Relaxed structures: C14H24N2NiO15P4

Biaxial strain was applied to C14H24N2NiO15P4 in the (001) plane. Positive strain is tensile. The atoms and the rest of the lattice relaxed, so that the only stress is the imposed one.

C14H24N2NiO15P4 (C2/c), -2% biaxial strain in the (001) plane, spin-polarized, relaxed in r2SCAN+rVV10:
{"group": "C2/c", "cell": {"a": 18.244, "b": 17.042, "c": 7.315, "beta": 107.73}, "sites": [["C", "8f", 0.0419, 0.0329, 0.7736], ["C", "8f", 0.0851, 0.0349, 0.3275], ["C", "8f", 0.1029, 0.333, 0.1061], ["C", "8f", 0.1503, 0.1075, 0.8051], ["C", "8f", 0.1538, 0.3814, 0.2701], ["C", "8f", 0.1643, 0.0301, 0.3724], ["C", "8f", 0.1972, 0.0421, 0.86], ["H", "8f", 0.0062, 0.45, 0.1527], ["H", "8f", 0.0102, 0.3324, 0.544], ["H", "8f", 0.049, 0.2193, 0.4128], ["H", "8f", 0.057, 0.0895, 0.3394], ["H", "8f", 0.0731, 0.4544, 0.8002], ["H", "8f", 0.1315, 0.3779, 0.3925], ["H", "8f", 0.1553, 0.4428, 0.2297], ["H", "8f", 0.1735, 0.1651, 0.7942], ["H", "8f", 0.1993, 0.0821, 0.4146], ["H", "8f", 0.2121, 0.3578, 0.3146], ["H", "8f", 0.2412, 0.452, 0.1028], ["H", "8f", 0.2416, 0.1894, 0.1287], ["N", "8f", 0.0742, 0.1033, 0.7655], ["Ni", "4e", 0, 0.1933, 0.75], ["O", "4e", 0, 0.4875, 0.25], ["O", "8f", 0.026, 0.3645, 0.0564], ["O", "8f", 0.0302, 0.194, 0.0489], ["O", "8f", 0.0739, 0.286, 0.7379], ["O", "8f", 0.1, 0.2302, 0.3927], ["O", "8f", 0.1228, 0.4258, 0.8186], ["O", "8f", 0.179, 0.1928, 0.1868], ["O", "8f", 0.2135, 0.3163, 0.9371], ["P", "8f", 0.104, 0.2296, 0.1818], ["P", "8f", 0.1292, 0.3376, 0.8838]]}

C14H24N2NiO15P4 (C2/c), -2% biaxial strain in the (001) plane, spin-polarized, relaxed in rVV10:
{"group": "C2/c", "cell": {"a": 18.456, "b": 17.252, "c": 7.371, "beta": 108.82}, "sites": [["C", "8f", 0.0416, 0.0332, 0.7706], ["C", "8f", 0.0855, 0.0342, 0.3187], ["C", "8f", 0.1044, 0.3333, 0.1127], ["C", "8f", 0.1492, 0.1078, 0.7949], ["C", "8f", 0.1555, 0.3808, 0.2803], ["C", "8f", 0.1643, 0.0293, 0.3569], ["C", "8f", 0.1963, 0.0425, 0.8433], ["H", "8f", 0.0067, 0.4496, 0.1531], ["H", "8f", 0.0097, 0.3335, 0.5423], ["H", "8f", 0.0503, 0.2193, 0.4147], ["H", "8f", 0.0582, 0.0888, 0.3302], ["H", "8f", 0.0742, 0.4562, 0.805], ["H", "8f", 0.1332, 0.3766, 0.4012], ["H", "8f", 0.157, 0.442, 0.242], ["H", "8f", 0.1718, 0.165, 0.7829], ["H", "8f", 0.1993, 0.0813, 0.3934], ["H", "8f", 0.2139, 0.3574, 0.3277], ["H", "8f", 0.2425, 0.4519, 0.1257], ["H", "8f", 0.245, 0.1885, 0.1275], ["N", "8f", 0.0736, 0.1035, 0.7624], ["Ni", "4e", 0, 0.1932, 0.75], ["O", "4e", 0, 0.4871, 0.25], ["O", "8f", 0.0273, 0.3649, 0.0607], ["O", "8f", 0.031, 0.194, 0.0513], ["O", "8f", 0.0742, 0.2886, 0.7377], ["O", "8f", 0.1019, 0.2296, 0.3998], ["O", "8f", 0.1245, 0.428, 0.8265], ["O", "8f", 0.1815, 0.1934, 0.1957], ["O", "8f", 0.2152, 0.318, 0.9474], ["P", "8f", 0.1059, 0.2295, 0.1871], ["P", "8f", 0.1298, 0.3393, 0.8893]]}

C14H24N2NiO15P4 (C2/c), -1% biaxial strain in the (001) plane, spin-polarized, relaxed in r2SCAN+rVV10:
{"group": "C2/c", "cell": {"a": 18.427, "b": 17.216, "c": 7.248, "beta": 108.46}, "sites": [["C", "8f", 0.0415, 0.0345, 0.7708], ["C", "8f", 0.0848, 0.0328, 0.3182], ["C", "8f", 0.1043, 0.3324, 0.1118], ["C", "8f", 0.1485, 0.1089, 0.799], ["C", "8f", 0.1552, 0.3799, 0.2796], ["C", "8f", 0.1632, 0.0279, 0.3585], ["C", "8f", 0.1954, 0.044, 0.8481], ["H", "8f", 0.0072, 0.4507, 0.1534], ["H", "8f", 0.0083, 0.3321, 0.5406], ["H", "8f", 0.0509, 0.2193, 0.4156], ["H", "8f", 0.0575, 0.0874, 0.3282], ["H", "8f", 0.0734, 0.4531, 0.8035], ["H", "8f", 0.1331, 0.376, 0.4025], ["H", "8f", 0.1565, 0.4408, 0.2397], ["H", "8f", 0.1712, 0.1661, 0.7888], ["H", "8f", 0.1981, 0.0797, 0.3955], ["H", "8f", 0.2132, 0.3566, 0.3258], ["H", "8f", 0.2436, 0.4501, 0.1183], ["H", "8f", 0.2442, 0.189, 0.1286], ["N", "8f", 0.0732, 0.1045, 0.7638], ["Ni", "4e", 0, 0.1939, 0.75], ["O", "4e", 0, 0.4878, 0.25], ["O", "8f", 0.028, 0.3641, 0.06], ["O", "8f", 0.0307, 0.1955, 0.0504], ["O", "8f", 0.0739, 0.2865, 0.7389], ["O", "8f", 0.1019, 0.2286, 0.3989], ["O", "8f", 0.1226, 0.425, 0.8215], ["O", "8f", 0.1792, 0.1936, 0.1874], ["O", "8f", 0.2135, 0.3171, 0.9399], ["P", "8f", 0.1051, 0.2295, 0.185], ["P", "8f", 0.1293, 0.3375, 0.8866]]}

C14H24N2NiO15P4 (C2/c), -1% biaxial strain in the (001) plane, spin-polarized, relaxed in rVV10:
{"group": "C2/c", "cell": {"a": 18.642, "b": 17.428, "c": 7.3, "beta": 109.55}, "sites": [["C", "8f", 0.0411, 0.0348, 0.767], ["C", "8f", 0.0847, 0.0321, 0.3058], ["C", "8f", 0.106, 0.3331, 0.1184], ["C", "8f", 0.1472, 0.1093, 0.7886], ["C", "8f", 0.1572, 0.3796, 0.2899], ["C", "8f", 0.1626, 0.0271, 0.3389], ["C", "8f", 0.194, 0.0445, 0.8295], ["H", "8f", 0.0077, 0.3336, 0.5392], ["H", "8f", 0.0077, 0.4503, 0.154], ["H", "8f", 0.0521, 0.2198, 0.4178], ["H", "8f", 0.0582, 0.0869, 0.3133], ["H", "8f", 0.0747, 0.4552, 0.8084], ["H", "8f", 0.135, 0.3752, 0.4112], ["H", "8f", 0.1585, 0.4404, 0.2521], ["H", "8f", 0.1693, 0.1663, 0.7783], ["H", "8f", 0.1973, 0.0788, 0.3683], ["H", "8f", 0.2152, 0.3564, 0.3393], ["H", "8f", 0.2455, 0.4496, 0.143], ["H", "8f", 0.2469, 0.1883, 0.1279], ["N", "8f", 0.0725, 0.1048, 0.7609], ["Ni", "4e", 0, 0.1938, 0.75], ["O", "4e", 0, 0.4875, 0.25], ["O", "8f", 0.0295, 0.3649, 0.0645], ["O", "8f", 0.0314, 0.1959, 0.0527], ["O", "8f", 0.0741, 0.2893, 0.7383], ["O", "8f", 0.1038, 0.2285, 0.406], ["O", "8f", 0.1246, 0.4276, 0.8295], ["O", "8f", 0.1816, 0.1942, 0.1964], ["O", "8f", 0.2153, 0.3187, 0.9492], ["P", "8f", 0.107, 0.2298, 0.1903], ["P", "8f", 0.1302, 0.3394, 0.8918]]}

C14H24N2NiO15P4 (C2/c), +1% biaxial strain in the (001) plane, spin-polarized, relaxed in r2SCAN+rVV10:
{"group": "C2/c", "cell": {"a": 18.798, "b": 17.564, "c": 7.14, "beta": 109.98}, "sites": [["C", "8f", 0.0406, 0.0371, 0.7656], ["C", "8f", 0.0833, 0.0292, 0.2983], ["C", "8f", 0.1073, 0.3314, 0.121], ["C", "8f", 0.1453, 0.1108, 0.7922], ["C", "8f", 0.1589, 0.3774, 0.2943], ["C", "8f", 0.1601, 0.0242, 0.3318], ["C", "8f", 0.1916, 0.047, 0.8296], ["H", "8f", 0.0046, 0.3315, 0.5336], ["H", "8f", 0.0091, 0.4519, 0.1555], ["H", "8f", 0.0549, 0.2207, 0.4213], ["H", "8f", 0.0571, 0.0838, 0.3007], ["H", "8f", 0.0738, 0.4503, 0.8087], ["H", "8f", 0.1378, 0.3735, 0.4189], ["H", "8f", 0.1598, 0.4373, 0.2543], ["H", "8f", 0.1672, 0.1673, 0.7861], ["H", "8f", 0.1941, 0.0754, 0.357], ["H", "8f", 0.2163, 0.3546, 0.3432], ["H", "8f", 0.2486, 0.4468, 0.1414], ["H", "8f", 0.2492, 0.1888, 0.1315], ["N", "8f", 0.0715, 0.1062, 0.7628], ["Ni", "4e", 0, 0.1944, 0.75], ["O", "4e", 0, 0.4881, 0.25], ["O", "8f", 0.032, 0.1982, 0.0538], ["O", "8f", 0.0323, 0.3636, 0.0665], ["O", "8f", 0.0734, 0.2867, 0.7396], ["O", "8f", 0.1056, 0.2275, 0.4101], ["O", "8f", 0.1218, 0.423, 0.8244], ["O", "8f", 0.1798, 0.195, 0.1911], ["O", "8f", 0.2131, 0.3179, 0.9428], ["P", "8f", 0.1074, 0.2299, 0.1911], ["P", "8f", 0.1293, 0.3369, 0.8901]]}

C14H24N2NiO15P4 (C2/c), +1% biaxial strain in the (001) plane, spin-polarized, relaxed in rVV10:
{"group": "C2/c", "cell": {"a": 19.019, "b": 17.781, "c": 7.199, "beta": 111.03}, "sites": [["C", "8f", 0.0399, 0.0372, 0.7608], ["C", "8f", 0.082, 0.0288, 0.2812], ["C", "8f", 0.1088, 0.3323, 0.1269], ["C", "8f", 0.1438, 0.1109, 0.782], ["C", "8f", 0.158, 0.0237, 0.307], ["C", "8f", 0.1607, 0.3774, 0.3036], ["C", "8f", 0.1893, 0.0472, 0.8086], ["H", "8f", 0.0042, 0.3333, 0.5327], ["H", "8f", 0.0095, 0.4513, 0.1561], ["H", "8f", 0.0558, 0.2215, 0.4231], ["H", "8f", 0.0559, 0.0834, 0.2779], ["H", "8f", 0.0751, 0.4527, 0.8134], ["H", "8f", 0.1395, 0.3732, 0.4266], ["H", "8f", 0.1619, 0.437, 0.2652], ["H", "8f", 0.1655, 0.1671, 0.7775], ["H", "8f", 0.1912, 0.0749, 0.3224], ["H", "8f", 0.2181, 0.3545, 0.3558], ["H", "8f", 0.2484, 0.3119, 0.8692], ["H", "8f", 0.2485, 0.0533, 0.8312], ["N", "8f", 0.0709, 0.1061, 0.7605], ["Ni", "4e", 0, 0.1939, 0.75], ["O", "4e", 0, 0.4876, 0.25], ["O", "8f", 0.0324, 0.1987, 0.0556], ["O", "8f", 0.0336, 0.3645, 0.071], ["O", "8f", 0.0736, 0.2898, 0.7385], ["O", "8f", 0.1071, 0.228, 0.4162], ["O", "8f", 0.1238, 0.4257, 0.8323], ["O", "8f", 0.1815, 0.1953, 0.1989], ["O", "8f", 0.2149, 0.3196, 0.9519], ["P", "8f", 0.1088, 0.2304, 0.1957], ["P", "8f", 0.1301, 0.339, 0.8949]]}

C14H24N2NiO15P4 (C2/c), +2% biaxial strain in the (001) plane, spin-polarized, relaxed in r2SCAN+rVV10:
{"group": "C2/c", "cell": {"a": 18.984, "b": 17.738, "c": 7.1, "beta": 110.8}, "sites": [["C", "8f", 0.0401, 0.0381, 0.7634], ["C", "8f", 0.0822, 0.0278, 0.2889], ["C", "8f", 0.1088, 0.3308, 0.125], ["C", "8f", 0.1439, 0.1112, 0.7909], ["C", "8f", 0.1583, 0.0227, 0.3202], ["C", "8f", 0.161, 0.3761, 0.3003], ["C", "8f", 0.1897, 0.0479, 0.8229], ["H", "8f", 0.0028, 0.331, 0.5296], ["H", "8f", 0.0101, 0.4524, 0.1569], ["H", "8f", 0.0561, 0.0822, 0.2866], ["H", "8f", 0.0573, 0.2216, 0.4247], ["H", "8f", 0.0737, 0.4486, 0.8108], ["H", "8f", 0.1409, 0.3724, 0.4262], ["H", "8f", 0.1617, 0.4355, 0.2596], ["H", "8f", 0.1657, 0.1673, 0.7874], ["H", "8f", 0.1917, 0.0736, 0.3396], ["H", "8f", 0.2182, 0.3535, 0.3499], ["H", "8f", 0.2481, 0.3111, 0.8663], ["H", "8f", 0.2489, 0.0543, 0.8505], ["N", "8f", 0.0708, 0.1066, 0.7632], ["Ni", "4e", 0, 0.1943, 0.75], ["O", "4e", 0, 0.4881, 0.25], ["O", "8f", 0.0329, 0.1992, 0.0556], ["O", "8f", 0.0344, 0.3632, 0.0699], ["O", "8f", 0.0731, 0.2863, 0.7396], ["O", "8f", 0.1077, 0.2274, 0.4155], ["O", "8f", 0.1211, 0.4216, 0.8248], ["O", "8f", 0.1803, 0.1955, 0.1937], ["O", "8f", 0.2128, 0.3181, 0.9442], ["P", "8f", 0.1086, 0.23, 0.1942], ["P", "8f", 0.1291, 0.3363, 0.8913]]}

C14H24N2NiO15P4 (C2/c), +2% biaxial strain in the (001) plane, spin-polarized, relaxed in rVV10:
{"group": "C2/c", "cell": {"a": 19.209, "b": 17.957, "c": 7.164, "beta": 111.74}, "sites": [["C", "8f", 0.0394, 0.0379, 0.7591], ["C", "8f", 0.0807, 0.0274, 0.2737], ["C", "8f", 0.1101, 0.3314, 0.1304], ["C", "8f", 0.1425, 0.111, 0.7817], ["C", "8f", 0.1559, 0.0224, 0.2978], ["C", "8f", 0.1628, 0.3757, 0.3086], ["C", "8f", 0.1873, 0.0479, 0.8037], ["H", "8f", 0.0025, 0.3328, 0.5288], ["H", "8f", 0.0105, 0.4517, 0.1577], ["H", "8f", 0.0546, 0.0816, 0.2666], ["H", "8f", 0.0579, 0.2222, 0.4259], ["H", "8f", 0.0751, 0.4511, 0.816], ["H", "8f", 0.1426, 0.3718, 0.4331], ["H", "8f", 0.1639, 0.4348, 0.2697], ["H", "8f", 0.1642, 0.1667, 0.7797], ["H", "8f", 0.1883, 0.0732, 0.3087], ["H", "8f", 0.2198, 0.3528, 0.3608], ["H", "8f", 0.2459, 0.0541, 0.8253], ["H", "8f", 0.2459, 0.3119, 0.8669], ["N", "8f", 0.0703, 0.1063, 0.7612], ["Ni", "4e", 0, 0.1935, 0.75], ["O", "4e", 0, 0.4875, 0.25], ["O", "8f", 0.033, 0.1994, 0.0571], ["O", "8f", 0.0356, 0.3638, 0.0748], ["O", "8f", 0.0731, 0.2896, 0.7377], ["O", "8f", 0.1088, 0.2277, 0.4208], ["O", "8f", 0.1231, 0.4244, 0.8334], ["O", "8f", 0.1816, 0.1952, 0.2004], ["O", "8f", 0.2143, 0.3196, 0.9523], ["P", "8f", 0.1098, 0.2302, 0.198], ["P", "8f", 0.1297, 0.3383, 0.8956]]}

C14H24N2NiO15P4 (C2/c), +2% biaxial strain in the (001) plane, other dimensions held, spin-polarized, relaxed in r2SCAN+rVV10:
{"group": "C2/c", "cell": {"a": 18.992, "b": 17.738, "c": 7.204, "beta": 109.61}, "sites": [["C", "8f", 0.0399, 0.0392, 0.7621], ["C", "8f", 0.0817, 0.0267, 0.2854], ["C", "8f", 0.1061, 0.3308, 0.1183], ["C", "8f", 0.1433, 0.1123, 0.7863], ["C", "8f", 0.1564, 0.3764, 0.2897], ["C", "8f", 0.1573, 0.0217, 0.3133], ["C", "8f", 0.1886, 0.049, 0.8152], ["H", "8f", 0.0044, 0.3307, 0.5327], ["H", "8f", 0.009, 0.4526, 0.1561], ["H", "8f", 0.0542, 0.2204, 0.4165], ["H", "8f", 0.0558, 0.0811, 0.2837], ["H", "8f", 0.0738, 0.4484, 0.8089], ["H", "8f", 0.1348, 0.373, 0.4121], ["H", "8f", 0.1575, 0.4357, 0.2493], ["H", "8f", 0.165, 0.1685, 0.7832], ["H", "8f", 0.1904, 0.0726, 0.3309], ["H", "8f", 0.2131, 0.3538, 0.3396], ["H", "8f", 0.2475, 0.0554, 0.8399], ["H", "8f", 0.2486, 0.3116, 0.8705], ["N", "8f", 0.0706, 0.1077, 0.7616], ["Ni", "4e", 0, 0.1952, 0.75], ["O", "4e", 0, 0.4882, 0.25], ["O", "8f", 0.0311, 0.1992, 0.0509], ["O", "8f", 0.032, 0.363, 0.0641], ["O", "8f", 0.0743, 0.2864, 0.741], ["O", "8f", 0.104, 0.2272, 0.4035], ["O", "8f", 0.1213, 0.4217, 0.8252], ["O", "8f", 0.1771, 0.1954, 0.183], ["O", "8f", 0.2122, 0.3185, 0.9448], ["P", "8f", 0.1059, 0.2299, 0.1863], ["P", "8f", 0.1287, 0.3363, 0.8903]]}

C14H24N2NiO15P4 (C2/c), +2% biaxial strain in the (001) plane, other dimensions held, spin-polarized, relaxed in rVV10:
{"group": "C2/c", "cell": {"a": 19.214, "b": 17.957, "c": 7.26, "beta": 110.61}, "sites": [["C", "8f", 0.0395, 0.0387, 0.7603], ["C", "8f", 0.081, 0.0267, 0.2783], ["C", "8f", 0.1079, 0.331, 0.1233], ["C", "8f", 0.1426, 0.1117, 0.7833], ["C", "8f", 0.1562, 0.0217, 0.3038], ["C", "8f", 0.1596, 0.3756, 0.2966], ["C", "8f", 0.1874, 0.0486, 0.8078], ["H", "8f", 0.0036, 0.3325, 0.5303], ["H", "8f", 0.0098, 0.4517, 0.1573], ["H", "8f", 0.055, 0.2212, 0.4184], ["H", "8f", 0.0551, 0.0809, 0.2734], ["H", "8f", 0.0748, 0.4506, 0.8132], ["H", "8f", 0.1392, 0.3718, 0.4199], ["H", "8f", 0.1608, 0.4346, 0.2576], ["H", "8f", 0.1643, 0.1674, 0.781], ["H", "8f", 0.1887, 0.0725, 0.3173], ["H", "8f", 0.2162, 0.3529, 0.3458], ["H", "8f", 0.2459, 0.0548, 0.8305], ["H", "8f", 0.2464, 0.3123, 0.8684], ["N", "8f", 0.0703, 0.107, 0.7614], ["Ni", "4e", 0, 0.1941, 0.75], ["O", "4e", 0, 0.4875, 0.25], ["O", "8f", 0.0316, 0.1992, 0.053], ["O", "8f", 0.0339, 0.3635, 0.0703], ["O", "8f", 0.0738, 0.2892, 0.7379], ["O", "8f", 0.1055, 0.2277, 0.4097], ["O", "8f", 0.1228, 0.424, 0.8317], ["O", "8f", 0.1788, 0.1947, 0.1913], ["O", "8f", 0.2134, 0.3195, 0.9502], ["P", "8f", 0.1074, 0.2299, 0.1909], ["P", "8f", 0.129, 0.3379, 0.8929]]}
